Computed properties of Zr12Co2AlInSb2 (P-6)

This crystal was modelled from Zr6CoAlSb (P-6; itself made from Zr6FeAl2 by substitution) by rearranging the Al and Sb atoms into a pattern of space group P-62m, then replacing 50% of the Al by In in an ordered pattern.

Method
PBEsol: plane-wave DFT (Quantum ESPRESSO), gave the structure
MACE-MPA-0: machine-learned potential, relaxed for itself
r2SCAN: meta-GGA DFT (VASP), at the PBEsol geometry

Computing times, on virtual CPUs of a shared server
Method | k-points | One run
PBEsol (Quantum ESPRESSO) | 5×5×5 | 3.2 min on 16 CPUs
r2SCAN (VASP) | 5×5×5 | not given
MACE-MPA-0 | n/a | under 1 s on 1 CPU
One run is the wall time to compute the 18-atom cell from scratch, at fixed geometry with those k-points, plus any analysis of its bands, orbitals and charges, which differs between methods.

The density of states is a broadened average over interpolated bands, and can be 20% or more from the value at the Fermi level itself. The properties listed below are for a state with no moment on Co.

Structure
data_Zr12Co2AlInSb2
_symmetry_space_group_name_H-M 'P-6'
_symmetry_Int_Tables_number 174
_cell_length_a 7.868
_cell_length_b 7.868
_cell_length_c 6.829
_cell_angle_alpha 90
_cell_angle_beta 90
_cell_angle_gamma 120
loop_
_atom_site_label
_atom_site_fract_x
_atom_site_fract_y
_atom_site_fract_z
In1 0 0 0
Sb1 0 0 0.5
Co1 0.6667 0.3333 0.2517
Zr1 0.2705 0.3391 0.2445
Zr2 0.4247 0.088 0
Zr3 0.4235 0.0912 0.5
Al1 0.3333 0.6667 0
Sb2 0.3333 0.6667 0.5

Properties
Property | PBEsol | MACE-MPA-0 | r2SCAN
Formation energy (eV/atom) | −0.465 | −0.445 | n/a
Volume per atom (Å³) | 20.34 | 20.98 | n/a
Bulk modulus (GPa) | n/a | 108 | n/a
Density of states within 0.4 eV of E_F (states/eV per atom) | 0.95 | n/a | 0.86

It has no band gap in PBEsol, and the states at the Fermi level are mainly Zr d.

Stability
At 0 K, MACE-MPA-0 finds no imaginary vibration at the zone centre.